Crystal record: TaNi2S3 (P21/m)

The starting structure is a calculated one from the Alexandria database (agm002183607).

How was it computed?
r2SCAN+D3(BJ): meta-GGA DFT (VASP), gave the structure
HSE06+D3(BJ): hybrid DFT (VASP), at the r2SCAN+D3(BJ) geometry
rev-vdW-DF2: plane-wave DFT (VASP), relaxed for itself

Computing times, on virtual CPUs of a shared Intel Xeon server
Method | k-points | One run
r2SCAN+D3(BJ) (VASP) | 5×9×4 | not given
rev-vdW-DF2 (VASP) | 5×9×4 | not given
MS-PBEl (VASP) | 5×9×4 | not given
HSE06+D3(BJ) (VASP) | 6×10×4 | not given
PBEsol+DMFT (w2dynamics) | 10×6×4 | 22 min on 8 CPUs
One run is the wall time to compute the 12-atom cell from scratch, at fixed geometry with those k-points, plus any analysis of its bands, orbitals and charges, which differs between methods. HSE06+D3(BJ) (VASP) takes its exact exchange from every second k-point along each axis. DMFT's k-points and times are for primitive cells, which can have fewer atoms, and one run covers its bands and all the iterations of its loop.

The properties listed below are for a state with no moment on Ni. The formation energy's elemental references include the S8 molecule. HSE06+D3(BJ) tends to make a metal's bands too wide and its moments too large, so a GGA is often nearer to measurement. The density of states is a broadened average over interpolated bands, and can be 20% or more from the value at the Fermi level itself.

Where are the atoms?
Monoclinic, P21/m (No. 11), with a = 6.482 Å, b = 3.451 Å, c = 9.187 Å, β = 100.4°
S 2e (0.427, 1/4, 0.163), 2e (0.276, 1/4, 0.508), 2e (0.052, 1/4, 0.827)
Ni 2e (0.074, 3/4, 0.424), 2e (0.592, 3/4, 0.087)
Ta 2e (0.772, 1/4, 0.295)

What does the calculation predict?
Method | Formation energy (eV/atom) | Volume per atom (Å³) | Density of states within 0.4 eV of E_F (states/eV per atom)
r2SCAN+D3(BJ) | −0.790 | 16.84 | 0.58
HSE06+D3(BJ) | n/a | n/a | 0.32
rev-vdW-DF2 | −0.755 | 17.02 | 0.64

It has no band gap in r2SCAN+D3(BJ). It has none in HSE06+D3(BJ) either. Dynamical mean-field theory (PBEsol+DMFT in w2dynamics; U = 8.5 eV and J = 0.93 eV on Ni d; a static U of 3 eV on S p) describes the paramagnet at 600 K. Such results depend on U and J, and some true Mott insulators stay metals. The paramagnet is a Fermi liquid. It has a mass enhancement of 1.4 and no large unscreened d moment.